Orthorhombic ZrNbN2 from first principles

ZrNbN2 was derived from ZrTiN2 (Pmmn; itself made from TiN by substitution) by replacing Ti by Nb.

We optimised the atoms and lattice with plane-wave r2SCAN in our DFT code, keeping the symmetry. We then ran the hybrid HISS+SOC (our DFT code) on the result. For comparison we relaxed it with PBEsol (our DFT code) and the machine-learned potential PET-MAD-S 1.6.

Computing times, on virtual CPUs of a shared AMD EPYC server
Method | k-points | One run
r2SCAN (our DFT code) | 12×9×6 | 54 s on 1 CPU
PBEsol (our DFT code) | 12×9×6 | 33 s on 1 CPU
MN15-L (VASP) | 12×9×6 | not given
r2SCAN+D3(BJ) (our DFT code) | 12×9×6 | 68 s on 1 CPU
HSE06 (our DFT code) | 10×7×5 | 44 s on 4 CPUs
HISS+SOC (our DFT code) | 10×7×5 | 4.1 min on 12 CPUs
PET-MAD-S 1.6 | n/a | under 1 s on 1 CPU
One run is the wall time to compute the 8-atom cell from scratch, at fixed geometry with those k-points, plus any analysis of its bands, orbitals and charges, which differs between methods.

A machine-learned potential finds that this structure, once disturbed, distorts and gains at least 20 meV per atom. HISS+SOC tends to make a metal's bands too wide and its moments too large, so a GGA is often nearer to measurement. HISS is a doubly range-separated hybrid on PBE, with exact exchange only at middle range. The density of states is a broadened average over interpolated bands, and can be 20% or more from the value at the Fermi level itself.

The crystal is orthorhombic (Pmmn). Its primitive cell in extended XYZ format, in Å:
8
Lattice="3.1752 0 0 0 4.5116 0 0 0 6.3557" pbc="T T T"
N 0 2.256 2.391
N 0 2.256 5.55
N 1.588 0 0.805
N 1.588 0 3.965
Nb 0 0 2.424
Nb 1.588 2.256 3.931
Zr 0 0 5.524
Zr 1.588 2.256 0.832

Formation energy (eV/atom): r2SCAN gives −1.528, PBEsol gives −1.549, PET-MAD-S 1.6 gives −1.551
Volume per atom (Å³): r2SCAN gives 11.38, PBEsol gives 11.12, PET-MAD-S 1.6 gives 11.53
Density of states at E_F (states/eV per atom): r2SCAN gives 0.40, PBEsol gives 0.41, HISS+SOC gives 0.33

It has no band gap in r2SCAN, and the states at the Fermi level are mainly Nb d and Zr d. It has none in HSE06 or HISS+SOC either.

A sample of this composition has been made, with a cell that fits Fm-3m (Duwez et al., 1950).

At 0 K, PBEsol finds a vibration that is very soft or unstable.